Trigonal Sr5MgV3O12 from first principles

The starting structure is that of Sr5ZnPb3O12 (P31m), with Pb replaced by V, and Zn replaced by Mg.

Method
VASP relaxed the atoms and the lattice in PBE+U, with PBE PAW potentials (O, Mg, V_pv, Sr_sv), a 520 eV cutoff, Gaussian smearing of 0.05 eV, U = 3.25 eV on V d and 3×3×7 k-points along the computed cell's own vectors. r2SCAN was run once at that geometry, with no U, from the same starting spins. The spins are collinear and spin–orbit coupling is left out, so no moment has an orbital part. An atom's moment is the part within a sphere round it, so the atoms' moments needn't add up to the cell's. In a test, such moments on V to Ni lay typically 0.2 to 0.4 μB from measured ordered moments. In a test, a search of spin orders like the one below ended with antiparallel spins for three in four known antiferromagnets, and with parallel ones for seven in eight ferromagnets.

Computing times, on virtual CPUs of a shared server
Method | k-points | Work | Runs | Total CPU time
PBE+U (VASP) | 3×3×7 | 1 cell of 21 atoms, relaxed | 4 | 97 min
r2SCAN (VASP) | 3×3×7 | 1 cell of 21 atoms, fixed geometry | 1 | 38 min
A total includes any relaxation, mostly from another method's geometry, and further runs for band edges, spin states, other properties or references, whose cells and meshes can differ.

The atoms moved far, or the cell changed much in shape, as it relaxed. So its bonds may not be those of the starting structure. The PBE+U formation energy is against the pure elements, each relaxed by the same method but with no U on V. It includes the fitted corrections of Wang et al. (2021) that the Materials Project uses: −0.687 eV for each O and −1.700 eV for each V. In a test on known compounds, such values lay typically 0.05 eV per atom from measured enthalpies, and over 0.18 in one case of ten. It doesn't show whether the crystal is stable against other compounds.

Structure
The crystal is trigonal (P31m). Its 21-atom cell in POSCAR format:
Sr5MgV3O12
1.0
9.8878 0 0
-4.9439 8.5631 0
0 0 3.3768
O Mg V Sr
12 1 3 5
Direct
0 0.8273 0.5791
0.1727 0.1727 0.5791
0.8273 0 0.5791
0.5656 0.7837 0.9948
0.2163 0.7819 0.9948
0.2181 0.4344 0.9948
0.4344 0.2181 0.9948
0.7837 0.5656 0.9948
0.7819 0.2163 0.9948
0 0.5463 0.4786
0.4537 0.4537 0.4786
0.5463 0 0.4786
0 0 0.8656
0 0.6624 0.9255
0.3376 0.3376 0.9255
0.6624 0 0.9255
0.3333 0.6667 0.4881
0.6667 0.3333 0.4881
0 0.2972 0.4883
0.7028 0.7028 0.4883
0.2972 0 0.4883

Spin moments in μB, in the same order of atoms:
PBE+U: 0.01 0.01 0.01 −0.04 −0.04 −0.04 −0.04 −0.04 −0.04 0.00 0.00 0.00 0.00 1.02 1.02 1.02 0.00 0.00 0.00 0.00 0.00
r2SCAN: 0.02 0.02 0.02 −0.04 −0.04 −0.04 −0.04 −0.04 −0.04 0.01 0.01 0.01 0.00 0.99 0.99 0.99 0.00 0.00 0.00 0.00 0.00

Results
Net spin moment of the 21-atom cell: PBE+U gives 3.00 μB, r2SCAN gives 3.00 μB
Formation energy: PBE+U gives −2.870 eV/atom
Volume: PBE+U gives 13.61 Å³ per atom

In PBE+U the state given has parallel spins, and a gap at the computed k-points. Its spins started with sizes of 3 μB on V. The crystal was first relaxed from a start with parallel spins, and one other pattern of signs was then tried at that geometry. The first state is the one given. The other had antiparallel spins that don't cancel, with a net moment of 1.00 μB for this cell, and lay within 1 meV per atom of V of it, above or below. So small a difference leaves the true order open. The relaxation kept the symmetry of the atoms and their starting spins. Any distortions of under 0.02 Å were then averaged out.